Relaxed structures: Yb2AgAuIn4

A uniaxial stress strained Yb2AgAuIn4 along [010]. Positive strain is tensile. Indices refer to the conventional cell of the ordered crystal (Amm2). The atoms and the rest of the lattice relaxed, so that the only stress is the imposed one.

Yb2AgAuIn4 (Amm2), relaxed in PBEsol:
{"group": "Amm2", "cell": {"a": 7.456, "b": 4.554, "c": 10.703}, "sites": [["Ag", "2b", 0.5, 0, 0.7914], ["Au", "2a", 0, 0, 0.2084], ["In", "4c", 0.201, 0, 0.633], ["In", "4c", 0.2998, 0, 0.3675], ["Yb", "2a", 0, 0, 0.9215], ["Yb", "2b", 0.5, 0, 0.0779]]}

Yb2AgAuIn4 (Amm2), -3% uniaxial strain along [010], relaxed in r2SCAN:
{"group": "Amm2", "cell": {"a": 7.656, "b": 4.463, "c": 10.877}, "sites": [["Ag", "2b", 0.5, 0, 0.786], ["Au", "2a", 0, 0, 0.2138], ["In", "4c", 0.2, 0, 0.6343], ["In", "4c", 0.3, 0, 0.3664], ["Yb", "2a", 0, 0, 0.9262], ["Yb", "2b", 0.5, 0, 0.0726]]}

Yb2AgAuIn4 (Amm2), -3% uniaxial strain along [010], relaxed in PBEsol:
{"group": "Amm2", "cell": {"a": 7.613, "b": 4.417, "c": 10.765}, "sites": [["Ag", "2b", 0.5, 0, 0.7859], ["Au", "2a", 0, 0, 0.214], ["In", "4c", 0.2008, 0, 0.6341], ["In", "4c", 0.2998, 0, 0.3665], ["Yb", "2a", 0, 0, 0.9264], ["Yb", "2b", 0.5, 0, 0.0725]]}

Yb2AgAuIn4 (Amm2), -1.5% uniaxial strain along [010], relaxed in r2SCAN:
{"group": "Amm2", "cell": {"a": 7.581, "b": 4.532, "c": 10.837}, "sites": [["Ag", "2b", 0.5, 0, 0.7886], ["Au", "2a", 0, 0, 0.2111], ["In", "4c", 0.1999, 0, 0.6336], ["In", "4c", 0.3003, 0, 0.367], ["Yb", "2a", 0, 0, 0.9237], ["Yb", "2b", 0.5, 0, 0.0754]]}

Yb2AgAuIn4 (Amm2), -1.5% uniaxial strain along [010], relaxed in PBEsol:
{"group": "Amm2", "cell": {"a": 7.533, "b": 4.485, "c": 10.728}, "sites": [["Ag", "2b", 0.5, 0, 0.7887], ["Au", "2a", 0, 0, 0.2111], ["In", "4c", 0.2008, 0, 0.6335], ["In", "4c", 0.2999, 0, 0.3671], ["Yb", "2a", 0, 0, 0.9237], ["Yb", "2b", 0.5, 0, 0.0754]]}

Yb2AgAuIn4 (Amm2), +1.5% uniaxial strain along [010], relaxed in r2SCAN:
{"group": "Amm2", "cell": {"a": 7.447, "b": 4.67, "c": 10.792}, "sites": [["Ag", "2b", 0.5, 0, 0.7933], ["Au", "2a", 0, 0, 0.2062], ["In", "4c", 0.2003, 0, 0.6326], ["In", "4c", 0.3, 0, 0.3678], ["Yb", "2a", 0, 0, 0.9197], ["Yb", "2b", 0.5, 0, 0.0801]]}

Yb2AgAuIn4 (Amm2), +1.5% uniaxial strain along [010], relaxed in PBEsol:
{"group": "Amm2", "cell": {"a": 7.386, "b": 4.622, "c": 10.688}, "sites": [["Ag", "2b", 0.5, 0, 0.7937], ["Au", "2a", 0, 0, 0.2059], ["In", "4c", 0.2013, 0, 0.6326], ["In", "4c", 0.2995, 0, 0.3678], ["Yb", "2a", 0, 0, 0.9196], ["Yb", "2b", 0.5, 0, 0.08]]}

Yb2AgAuIn4 (Amm2), +3% uniaxial strain along [010], relaxed in r2SCAN:
{"group": "Amm2", "cell": {"a": 7.383, "b": 4.739, "c": 10.785}, "sites": [["Ag", "2b", 0.5, 0, 0.7954], ["Au", "2a", 0, 0, 0.204], ["In", "4c", 0.2007, 0, 0.6322], ["In", "4c", 0.2996, 0, 0.3681], ["Yb", "2a", 0, 0, 0.9181], ["Yb", "2b", 0.5, 0, 0.082]]}

Yb2AgAuIn4 (Amm2), +3% uniaxial strain along [010], relaxed in PBEsol:
{"group": "Amm2", "cell": {"a": 7.316, "b": 4.69, "c": 10.685}, "sites": [["Ag", "2b", 0.5, 0, 0.7961], ["Au", "2a", 0, 0, 0.2034], ["In", "4c", 0.2019, 0, 0.6322], ["In", "4c", 0.2989, 0, 0.3681], ["Yb", "2a", 0, 0, 0.918], ["Yb", "2b", 0.5, 0, 0.082]]}

Yb2AgAuIn4 (Amm2), +3% uniaxial strain along [010], other dimensions held, relaxed in r2SCAN:
{"group": "Amm2", "cell": {"a": 7.512, "b": 4.739, "c": 10.807}, "sites": [["Ag", "2b", 0.5, 0, 0.7934], ["Au", "2a", 0, 0, 0.206], ["In", "4c", 0.1997, 0, 0.633], ["In", "4c", 0.3003, 0, 0.3674], ["Yb", "2a", 0, 0, 0.919], ["Yb", "2b", 0.5, 0, 0.0809]]}

Yb2AgAuIn4 (Amm2), +3% uniaxial strain along [010], other dimensions held, relaxed in PBEsol:
{"group": "Amm2", "cell": {"a": 7.456, "b": 4.69, "c": 10.703}, "sites": [["Ag", "2b", 0.5, 0, 0.7937], ["Au", "2a", 0, 0, 0.2058], ["In", "4c", 0.2007, 0, 0.633], ["In", "4c", 0.2998, 0, 0.3673], ["Yb", "2a", 0, 0, 0.9191], ["Yb", "2b", 0.5, 0, 0.0807]]}
